Tetragonal Ac4Cu4O4SeS3 from first principles

This crystal was derived from AcCuOS (P4/nmm) by replacing 25% of the S by Se in an ordered pattern.

HSE06: hybrid DFT (VASP), gave the structure
r2SCAN: meta-GGA DFT (VASP), relaxed for itself
MACE-MPA-0: machine-learned potential, relaxed for itself

Computing times, on virtual CPUs of a shared Intel Xeon server
Method | k-points | One run
HSE06 (VASP) | 2×2×2 | 7.5 min on 16 CPUs
r2SCAN (VASP) | 5×5×5 | 4.4 min on 12 CPUs
MACE-MPA-0 | n/a | under 1 s on 1 CPU
One run is the wall time to compute the 16-atom cell from scratch, at fixed geometry with those k-points, plus any analysis of its bands, orbitals and charges, which differs between methods. Semilocal runs correct the energies, forces and stresses of HSE06 (VASP) for a coarse k-mesh, and a single run's time leaves them out.

Spin-orbit coupling is left out of the properties listed below, though the crystal holds Ac. The formation energy's elemental references include the S8 molecule. The HSE06 k-mesh is coarse, which can put its gap about 0.1 eV off.

The crystal is tetragonal (I4mm). Its primitive cell in POSCAR format:
Ac4Cu4O4SeS3
1.0
-4.1093 4.1093 0
-4.1093 -4.1093 0
4.1093 0 8.7751
O Se S Cu Ac
4 1 3 4 4
Direct
0.2492 0.2492 0.4977
0.7484 0.7484 0.4977
0.2492 0.7484 0.4977
0.7484 0.2492 0.4977
0.1731 0.1731 0.8463
0.6719 0.6719 0.8439
0.3269 0.8269 0.1539
0.8269 0.3269 0.1539
0.9916 0.9916 0.0052
0.5135 0.5135 0.0052
0.9916 0.5135 0.0052
0.5135 0.9916 0.0052
0.9246 0.9246 0.3493
0.4232 0.4232 0.3463
0.5738 0.0738 0.6476
0.0738 0.5738 0.6476

Property | Method and value
Band gap (eV) | HSE06 gives 2.70, r2SCAN gives 1.96
Formation energy (eV/atom) | HSE06 gives −2.204, r2SCAN gives −2.258, MACE-MPA-0 gives −2.083
Volume per atom (Å³) | HSE06 gives 18.52, r2SCAN gives 18.50, MACE-MPA-0 gives 19.07
Bulk modulus (GPa) | MACE-MPA-0 gives 70

In HSE06 the gap is direct in this ordered cell; the valence edge is mainly Cu d and S p.

At 0 K, MACE-MPA-0 finds it unstable, with imaginary vibration in a supercell of 64 atoms (down to 32i cm⁻¹).